Relaxed structures: Au3CuSn4

Films of Au3CuSn4 with (100) faces were cut to different thicknesses. Each has the bulk's composition, and bare surfaces. Indices refer to the conventional cell of the ordered crystal (C2/m). On the hexagonal axes of the simpler crystal in which Cu and Au aren't told apart, (100) is of the type {0001}. The in-plane lattice was held at the bulk's, and all atoms relaxed.

Au3CuSn4 (C2/m), relaxed in PBE (VASP):
{"group": "C2/m", "cell": {"a": 13.306, "b": 4.385, "c": 7.549, "beta": 124.46}, "sites": [["Au", "2a", 0, 0, 0], ["Au", "4i", 0.2409, 0.5, 0.7304], ["Cu", "2d", 0, 0.5, 0.5], ["Sn", "4i", 0.1141, 0, 0.453], ["Sn", "4i", 0.1259, 0.5, 0.9578]]}

The (100) surface of Au3CuSn4 (C2/m), 5.5 Å film, relaxed in PBE (VASP):
8
Lattice="4.3854 0 0 0 7.5488 0 0 0 18.2862" pbc="T T F"
Au 0 7.449 6.539
Sn 2.193 1.166 7.937
Sn 0 5.095 7.952
Cu 0 0.01 9.143
Au 2.193 3.784 9.143
Sn 0 2.474 10.334
Sn 2.193 6.403 10.349
Au 0 0.12 11.747

The (100) surface of Au3CuSn4 (C2/m), 11.0 Å film, relaxed in PBE (VASP):
16
Lattice="4.3854 0 0 0 7.5488 0 0 0 23.7724" pbc="T T F"
Au 0 0.134 6.696
Sn 0 5.181 7.79
Sn 2.193 1.297 7.897
Au 2.193 3.904 8.923
Cu 0 0.104 9.339
Sn 2.193 6.438 10.324
Sn 0 2.584 10.413
Au 2.193 3.818 11.824
Au 0 7.535 11.948
Sn 2.193 1.221 13.359
Sn 0 4.915 13.448
Cu 2.193 3.701 14.434
Au 0 7.449 14.849
Sn 0 2.508 15.876
Sn 2.193 6.172 15.982
Au 2.193 3.67 17.077

The (100) surface of Au3CuSn4 (C2/m), 16.5 Å film, relaxed in PBE (VASP):
24
Lattice="4.3854 0 0 0 7.5488 0 0 0 29.2586" pbc="T T F"
Au 0 0.053 6.662
Sn 0 5.064 7.714
Sn 2.193 1.259 7.786
Au 2.193 3.816 8.929
Cu 0 0.049 9.274
Sn 2.193 6.361 10.264
Sn 0 2.557 10.427
Au 2.193 3.844 11.906
Au 0 7.504 11.85
Sn 2.193 1.32 13.237
Sn 0 4.97 13.357
Au 0 0.02 14.629
Cu 2.193 3.794 14.629
Sn 0 2.619 15.902
Sn 2.193 6.269 16.022
Au 0 0.084 17.408
Au 2.193 3.744 17.353
Sn 0 5.032 18.832
Sn 2.193 1.228 18.994
Cu 0 7.54 19.984
Au 2.193 3.772 20.33
Sn 0 2.525 21.545
Sn 2.193 6.33 21.472
Au 0 7.536 22.597
